Computed properties of Y2CoMoO6 (R-3)

This crystal was built from La2CoCrO6 (R-3) by replacing La by Y, then replacing Cr by Mo.

Method
We optimised the atoms and lattice with plane-wave PBEsol in our DFT code, keeping the symmetry. We then ran r2SCAN (Quantum ESPRESSO) on the result. For comparison we relaxed it with the machine-learned potential PET-OMat-S.

Computing times, on virtual CPUs of a shared Intel Xeon server
Method | k-points | One run
PBEsol (our DFT code) | 7×7×7 | 1.7 min on 1 CPU
r2SCAN-L (VASP) | 7×7×7 | not given
r2SCAN (Quantum ESPRESSO) | 7×7×7 | not given
PET-OMat-S | n/a | under 1 s on 1 CPU
One run is the wall time to compute the 10-atom cell from scratch, at fixed geometry with those k-points, plus any analysis of its bands, orbitals and charges, which differs between methods.

Bulk Y2CoMoO6 was computed with parallel spins. At its relaxed geometry under PBEsol, the lower of two antiparallel starts ends about 20 meV per magnetic atom lower, so the moment, gap and stability given are not the ground state's.

Structure
The crystal is trigonal (R-3). Its primitive cell in POSCAR format:
Y2CoMoO6
1.0
2.7955 1.614 4.1366
-2.7955 1.614 4.1366
0 -3.228 4.1366
O Mo Co Y
6 1 1 2
Direct
0.7489 0.1473 0.3581
0.2511 0.8527 0.6419
0.3581 0.7489 0.1473
0.6419 0.2511 0.8527
0.1473 0.3581 0.7489
0.8527 0.6419 0.2511
0.5 0.5 0.5
0 0 0
0.2413 0.2413 0.2413
0.7587 0.7587 0.7587

Properties
Property | Method and value
Band gap (eV) | PBEsol gives 0.04, r2SCAN gives 0.00
Formation energy (eV/atom) | PBEsol gives −2.431
Spin moment per atom (μB) | PBEsol gives 0.30, r2SCAN gives 0.36
Volume per atom (Å³) | PBEsol gives 11.20, PET-OMat-S gives 12.51

The PBEsol gap is so narrow that the bands may be crossed or inverted. The hybrid HSE06 in our DFT code has no result, as its electronic state failed the program's own checks. The hybrid HSEsol in our DFT code has no result, as its electronic state failed the program's own checks.

Stability
At 0 K, PBEsol finds it unstable against strain.